Relaxed structures from a DFT study of N on O's site in Pb2ZrTiO6 (R3m)

They can include metastable forms and reference structures, such as a clean host or a free molecule. Learned potentials proposed many of the starting structures, and made any amorphous part.

A periodic cell (NO35Pb12Ti6Zr6, charge +4, atomic moments summing to 0.8 μB), relaxed in r2SCAN:
60
Lattice="5.7339 -6.621 -4.7477 -2.867 8.2762 -4.7477 5.7339 6.621 4.7477" pbc="T T T"
O 4.085 2.569 -7.647
Ti 2.817 1.704 -6.351
O 4.194 0.876 -5.389
O 4.22 5.882 -5.355
O 2.747 3.343 -5.347
O 7.077 5.661 -5.25
O 5.959 -1.862 -5.114
O 1.313 5.818 -5.129
Pb 5.983 3.389 -4.963
Pb 0.184 3.25 -4.898
Pb 3.082 8.182 -4.664
Zr 5.658 -0.02 -4.536
Zr 2.986 4.9 -3.919
Zr 8.683 4.937 -3.797
Pb 0.314 6.714 -3.063
O 4.42 3.908 -2.89
O 7.113 3.915 -2.87
O 1.431 4.001 -2.855
O 8.452 6.703 -2.853
O 1.622 -0.796 -2.842
O 2.791 6.669 -2.787
O 7.136 9.004 -2.835
O 4.215 9.154 -2.765
O 4.457 -0.602 -2.693
O 5.57 1.34 -2.686
O 1.412 9.096 -2.711
Pb 5.836 -3.384 -2.559
Pb 2.839 1.724 -2.568
Pb 8.765 1.678 -2.527
Pb 5.928 6.743 -2.515
Pb 3.003 11.36 -2.486
N 5.653 0.015 -2.319
Ti 0.065 3.271 -1.569
Ti 2.789 -1.723 -1.468
Ti 8.725 -1.72 -1.456
Ti 5.747 3.361 -1.479
Ti 2.983 8.264 -1.446
O 8.435 -0.026 -0.573
O 1.431 2.32 -0.624
O 10.073 2.419 -0.551
O 4.28 2.581 -0.497
O 7.156 2.564 -0.491
O 5.797 4.964 -0.545
O 4.321 7.434 -0.519
O 7.11 7.5 -0.533
O 2.84 9.936 -0.516
O 4.269 12.387 -0.541
O 1.566 7.482 -0.372
O 2.796 -0.112 -0.342
Pb 8.397 4.835 -0.166
Pb 3.01 4.891 -0.246
Pb 0.144 0.096 -0.14
Zr 2.894 1.699 0.846
Zr 8.659 1.679 0.799
Zr 5.746 6.605 0.908
O 2.605 3.555 1.828
O 8.644 3.482 1.875
O 4.053 5.803 1.876
O 5.662 8.346 1.888
O 4.402 10.736 2.021
